Relaxed structures: BPSe4

In BPSe4, one Se atom in 32 (site 1 of 2) was replaced by S or As. All runs used one cell of 48 atoms, in which the atoms and the lattice relaxed.

BPSe4 (P222), relaxed in HSE06+D3 (VASP):
{"group": "P222", "cell": {"a": 5.652, "b": 5.657, "c": 9.647}, "sites": [["B", "1a", 0, 0, 0], ["B", "1f", 0.5, 0, 0.5], ["P", "1b", 0.5, 0, 0], ["P", "1h", 0.5, 0.5, 0.5], ["Se", "4u", 0.2307, 0.2023, 0.8848], ["Se", "4u", 0.299, 0.2324, 0.3837]]}

BPSe4 (P222), relaxed in rVV10 (our DFT code) (doubtful: it relaxed to a cell whose proportions differ from the given one's by over 8%):
{"group": "P222", "cell": {"a": 5.767, "b": 5.776, "c": 8.864}, "sites": [["B", "1a", 0, 0, 0], ["B", "1f", 0.5, 0, 0.5], ["P", "1b", 0.5, 0, 0], ["P", "1h", 0.5, 0.5, 0.5], ["Se", "4u", 0.2263, 0.2089, 0.8759], ["Se", "4u", 0.2934, 0.2294, 0.3736]]}

BPSe4 (P222), relaxed in r2SCAN+D3(BJ) (our DFT code) (doubtful: it relaxed to a cell whose proportions differ from the given one's by over 8%):
{"group": "P222", "cell": {"a": 5.68, "b": 5.687, "c": 8.978}, "sites": [["B", "1a", 0, 0, 0], ["B", "1f", 0.5, 0, 0.5], ["P", "1b", 0.5, 0, 0], ["P", "1h", 0.5, 0.5, 0.5], ["Se", "4u", 0.2295, 0.2078, 0.8791], ["Se", "4u", 0.2941, 0.232, 0.3772]]}

S substituting for Se (site 1 of 2) in BPSe4 (P222), 1 in 32, relaxed in rVV10 (our DFT code) (doubtful: it relaxed to a cell whose proportions differ from the given one's by over 8%):
48
Lattice="11.4702 -0.5774 0.017 0.5799 -11.5301 0.0069 -5.459 -5.471 -8.9192" pbc="T T T"
P 3.411 -11.689 -8.879
B 0.626 -11.525 -8.873
B 6.012 -6.042 -8.885
B 0.275 -5.764 -8.895
Se -3.901 -12.51 -7.851
Se 5.332 -16.289 -7.803
Se -0.396 -16.005 -7.807
Se 1.817 -12.85 -7.752
Se 5.042 -10.512 -7.821
Se -0.652 -10.226 -7.822
Se 1.524 -7.066 -7.83
Se -4.212 -6.758 -7.82
Se 4.682 -12.951 -5.576
Se -1.069 -12.666 -5.573
Se 7.941 -10.68 -5.574
Se 2.202 -10.391 -5.569
Se 4.374 -7.182 -5.588
Se -1.358 -6.888 -5.574
Se 7.633 -4.909 -5.574
Se 1.897 -4.631 -5.562
B 3.446 -11.67 -4.458
B 3.151 -5.902 -4.454
B 9.169 -11.958 -4.443
P 9.025 -9.079 -4.416
P 3.299 -8.786 -4.422
B 8.858 -6.192 -4.447
P 8.717 -3.309 -4.408
P 3.009 -3.027 -4.433
Se 2.294 -13.04 -3.351
Se 4.602 -10.302 -3.351
Se -1.143 -10.012 -3.354
Se 7.694 -7.576 -3.369
Se 4.317 -4.533 -3.358
Se 8.012 -13.318 -3.322
Se 2.016 -7.271 -3.325
Se -1.488 -4.25 -3.322
Se 7.657 -10.676 -1.074
Se 1.93 -10.384 -1.081
Se 10.395 -7.458 -1.094
Se 4.734 -7.154 -1.118
Se 1.646 -4.618 -1.102
Se 10.126 -1.702 -1.088
Se 4.385 -1.423 -1.091
S 7.416 -5.047 -0.916
P 9.177 -11.964 -0.001
P 3.445 -11.673 -0.004
P 3.191 -5.892 -0.032
B 0.288 -5.753 0.001

As substituting for Se (site 1 of 2) in BPSe4 (P222), 1 in 32, spin-polarized, relaxed in HSE06+D3 (VASP):
48
Lattice="11.3397 -0.1369 0.0454 0.1373 -11.4131 0.0547 -5.6355 -5.5998 -9.4361" pbc="T T T"
P -2.75 -5.659 -9.411
B -5.581 -5.623 -9.41
Se -1.143 -10.214 -8.467
Se 1.39 -12.547 -8.393
Se 1.375 -6.974 -8.406
Se 4.42 -10.28 -8.349
Se -4.288 -6.805 -8.325
Se -1.058 -16.016 -8.201
Se 4.577 -16.039 -8.203
Se -4.293 -12.379 -8.237
Se 4.093 -12.796 -5.813
Se -1.55 -12.584 -5.756
Se 1.778 -10.172 -5.794
Se 4.051 -7.1 -5.832
Se 1.72 -4.463 -5.841
Se 7.528 -10.13 -5.709
Se 7.423 -4.336 -5.702
Se -1.85 -6.881 -5.497
B 2.952 -11.477 -4.697
P 2.917 -8.629 -4.712
B 2.884 -5.778 -4.743
P 2.848 -2.919 -4.739
P 8.688 -14.226 -4.555
B 8.654 -11.425 -4.565
P 8.5 -8.658 -4.382
B 8.446 -5.6 -4.41
Se 1.729 -7.105 -3.653
Se 1.839 -12.813 -3.568
Se 4.091 -10.134 -3.606
Se 4.02 -4.437 -3.649
Se -1.484 -10.003 -3.53
Se -1.598 -4.147 -3.532
Se 7.526 -12.735 -3.437
Se 7.173 -6.567 -3.103
As 6.967 -4.833 -1.455
Se 4.307 -7.063 -1.067
Se 10.15 -7.027 -1.084
Se 1.386 -4.595 -1.124
Se 10.097 -1.285 -1.066
Se 4.387 -1.186 -1.139
Se 1.512 -10.262 -0.979
Se 7.187 -10.334 -0.948
B 5.706 -5.89 -0.129
P 8.582 -5.852 -0.08
P 2.885 -5.759 -0.004
B 0.061 -5.695 0.001
P 8.561 -0.152 0.031
B 5.719 -0.123 0.016

As substituting for Se (site 1 of 2) in BPSe4 (P222), 1 in 32, spin-polarized, relaxed in r2SCAN+D3(BJ) (our DFT code):
48
Lattice="11.387 -0.1911 0.0224 0.1918 -11.4532 0.0448 -5.6152 -5.5979 -8.9075" pbc="T T T"
P -2.727 -5.664 -8.898
B -5.571 -5.618 -8.88
B 5.854 -11.499 -8.846
Se -1.079 -10.214 -7.906
Se 1.401 -7.018 -7.9
Se 1.453 -12.636 -7.841
Se 4.535 -10.32 -7.786
Se -4.279 -6.824 -7.808
Se 4.696 -16.082 -7.729
Se -0.958 -16.015 -7.741
Se -4.252 -12.464 -7.726
Se 1.736 -4.498 -5.554
Se 4.202 -12.845 -5.53
Se -1.455 -12.623 -5.541
Se 1.822 -10.22 -5.515
Se 7.583 -10.218 -5.496
Se 4.124 -7.127 -5.548
Se 7.491 -4.416 -5.548
Se -1.728 -6.919 -5.3
B 2.929 -5.809 -4.466
P 2.878 -2.94 -4.459
P -2.578 -14.149 -4.406
B 3.024 -11.529 -4.431
B -2.637 -11.332 -4.412
P 2.977 -8.669 -4.432
B 8.556 -5.692 -4.28
P 8.617 -8.728 -4.189
Se 1.751 -7.142 -3.388
Se 4.089 -4.462 -3.385
Se 1.873 -12.87 -3.326
Se 7.603 -12.849 -3.281
Se 4.191 -10.184 -3.35
Se -1.406 -10.049 -3.343
Se -1.553 -4.178 -3.345
Se 7.237 -6.654 -3.001
As 7.016 -4.852 -1.392
Se 10.195 -7.092 -1.057
Se 1.408 -4.576 -1.065
Se 10.127 -1.375 -1.053
Se 4.397 -1.252 -1.123
Se 7.262 -10.386 -0.976
Se 1.552 -10.286 -0.992
Se 4.362 -7.104 -1.02
B 5.757 -5.92 -0.077
P 8.639 -5.898 -0.032
P 2.923 -5.781 0.022
P 8.587 -0.188 0.011
B 5.734 -0.145 -0.006
